V2Fe2O3F9 (P1)

The starting structure is that of V4O3F9 (C2), with the V on one of its sites replaced by Fe.

VASP relaxed the atoms and the lattice in PBE+U, with PBE PAW potentials (O, F, V_pv, Fe_pv), a 520 eV cutoff, Gaussian smearing of 0.05 eV, U = 3.25 eV on V d, U = 5.3 eV on Fe d and 5×5×3 k-points along the computed cell's own vectors. r2SCAN was run once at that geometry, with no U, from the same starting spins. The spins are collinear and spin–orbit coupling is left out, so no moment has an orbital part. An atom's moment is the part within a sphere round it, so the atoms' moments needn't add up to the cell's. In a test, such moments on V to Ni lay typically 0.2 to 0.4 μB from measured ordered moments. In a test, a search of spin orders like the one below ended with antiparallel spins for three in four known antiferromagnets, and with parallel ones for seven in eight ferromagnets.

Computing times, on virtual CPUs of a shared Intel Xeon server
Method | k-points | Work | Runs | Total CPU time
PBE+U (VASP) | 5×5×3 | 1 cell of 16 atoms, relaxed | 23 | 17 h
r2SCAN (VASP) | 5×5×3 | 1 cell of 16 atoms, fixed geometry | 1 | 2.6 h
A total includes any relaxation, mostly from another method's geometry, and further runs for band edges, spin states, other properties or references, whose cells and meshes can differ.

The atoms moved far, or the cell changed much in shape, as it relaxed. So its bonds may not be those of the starting structure. The PBE+U formation energy is against the pure elements, each relaxed by the same method but with no U on V or Fe. It includes the fitted corrections of Wang et al. (2021) that the Materials Project uses: −0.687 eV for each O, −0.462 eV for each F, −1.700 eV for each V and −2.256 eV for each Fe. In a test on known compounds, such values lay typically 0.05 eV per atom from measured enthalpies, and over 0.18 in one case of ten. It doesn't show whether the crystal is stable against other compounds.

Property | Method and value
Net spin moment of the 16-atom cell | PBE+U gives 1.00 μB, r2SCAN gives 0.92 μB
Formation energy | PBE+U gives −2.607 eV/atom
Volume | PBE+U gives 13.96 Å³ per atom

In PBE+U the state given has antiparallel spins that don't cancel, and a gap at the computed k-points. Its spins started with sizes of 3 μB on V and 5 μB on Fe. The crystal was first relaxed from a start with parallel spins, and two other patterns of signs were then tried at that geometry. The lower lay 83 meV per atom of Fe or V below the first state, so it was relaxed in its turn and is the one given. The first had parallel spins, with a net moment of 10.99 μB for this cell. An order that wasn't tried may lie lower. The relaxation kept the symmetry of the atoms and their starting spins. Any distortions of under 0.02 Å were then averaged out. The crystal started in the space group C2 and ended in P1. That change may belong to this one state at 0 K, and need not be seen in a sample.

The crystal is triclinic (P1). Its 16-atom cell in JSON:
{"lattice_angstrom": [[4.6239, -2.6926, -0.0239], [4.6133, 2.6752, -0.0667], [-2.8584, -0.0669, 9.0362]], "species": ["O", "O", "O", "F", "F", "F", "F", "F", "F", "F", "F", "F", "V", "V", "Fe", "Fe"], "fractional": [[0.3049, 0.7178, 0.5085], [0.0598, 0.8974, 0.7633], [0.1242, 0.9336, 0.2411], [0.5542, 0.3587, 0.2479], [0.6291, 0.433, 0.7633], [0.1678, 0.3213, 0.7553], [0.8884, 0.5278, 0.4952], [0.903, 0.6438, 0.9872], [0.6909, 0.7919, 0.2403], [0.8016, 0.2065, 0.0002], [0.3338, 0.1035, 0.9984], [0.4837, 0.1157, 0.5026], [0.8037, 0.9831, 0.1443], [0.0009, 0.2193, 0.8634], [0.2561, 0.5057, 0.6033], [0.498, 0.7408, 0.3856]]}

Spin moments in μB, in the same order of atoms:
PBE+U: 0.08 0.02 −0.14 −0.03 0.02 0.01 0.02 0.01 −0.02 0.00 0.00 0.01 1.01 0.03 4.22 −4.29
r2SCAN: 0.07 0.03 −0.17 −0.04 0.03 0.02 0.02 0.01 −0.03 0.00 0.00 0.02 0.95 0.01 4.01 −4.08